Magnetic moments of Tb2EuZn11 (Immm)

The starting structure is that of Tb3Zn11 (Immm), with the Tb on one of its sites replaced by Eu.

VASP relaxed the atoms and the lattice in PBE+U, with PBE PAW potentials (Zn, Eu, Tb_3), a 520 eV cutoff, Gaussian smearing of 0.1 eV, U = 6 eV on Eu f and 7×7×7 k-points along the computed cell's own vectors. The spins are collinear and spin–orbit coupling is left out, so no moment has an orbital part. An atom's moment is the part within a sphere round it, so the atoms' moments needn't add up to the cell's. In a test, a search of spin orders like the one below ended with antiparallel spins for three in four known antiferromagnets, and with parallel ones for seven in eight ferromagnets.

Computing times, on virtual CPUs of a shared Intel Xeon server
Method | k-points | Work | Runs | Total CPU time
PBE+U (VASP) | 7×7×7 | 1 cell of 14 atoms, relaxed | 8 | 140 h
A total includes any relaxation, mostly from another method's geometry, and further runs for band edges, spin states, other properties or references, whose cells and meshes can differ.

The 4f electrons of Tb are frozen in the core, as in Tb³⁺, so no computed moment includes theirs. By Hund's rules the free ion has 9 μB, from spin and orbit together, and a crystal's field can lower that. The PBE+U formation energy is against the pure elements, each relaxed by the same method, and has no fitted corrections. In a test on known compounds, such values lay typically 0.05 eV per atom from measured enthalpies, and over 0.18 in one case of ten. It doesn't show whether the crystal is stable against other compounds.

Property | Method and value
Net spin moment of the 14-atom cell, without the 4f electrons of Tb | PBE+U gives 7.47 μB
Formation energy | PBE+U gives −0.312 eV/atom
Volume | PBE+U gives 18.61 Å³ per atom

In PBE+U the state given has parallel spins, and no gap or one of under 0.1 eV. Its spins started with sizes of 7 μB on Eu. The crystal was first relaxed from a start with parallel spins, and one other pattern of signs was then tried at that geometry. The first state is the one given. The other had antiparallel spins that cancel, and lay 2 meV per atom of Eu above it. So small a difference leaves the true order open. The relaxation kept the symmetry of the atoms and their starting spins. Any distortions of under 0.02 Å were then averaged out.

The crystal is orthorhombic, Immm (No. 71), with a = 4.451 Å, b = 8.836 Å, c = 13.251 Å. These and the sites are of the conventional cell, and the computed one has 14 atoms.

Element | Site | Position | Spin moment in PBE+U, without the 4f electrons of Tb (μB)
Zn | 2d | 0, 1/2, 0 | 0.00
Zn | 4h | 0, 0.1791, 1/2 | 0.00
Zn | 8l | 0, 0.3563, 0.3363 | 0.01
Zn | 8l | 0, 0.2867, 0.1391 | 0.01
Eu | 2a | 0, 0, 0 | 6.75
Tb | 4i | 0, 0, 0.2977 | 0.04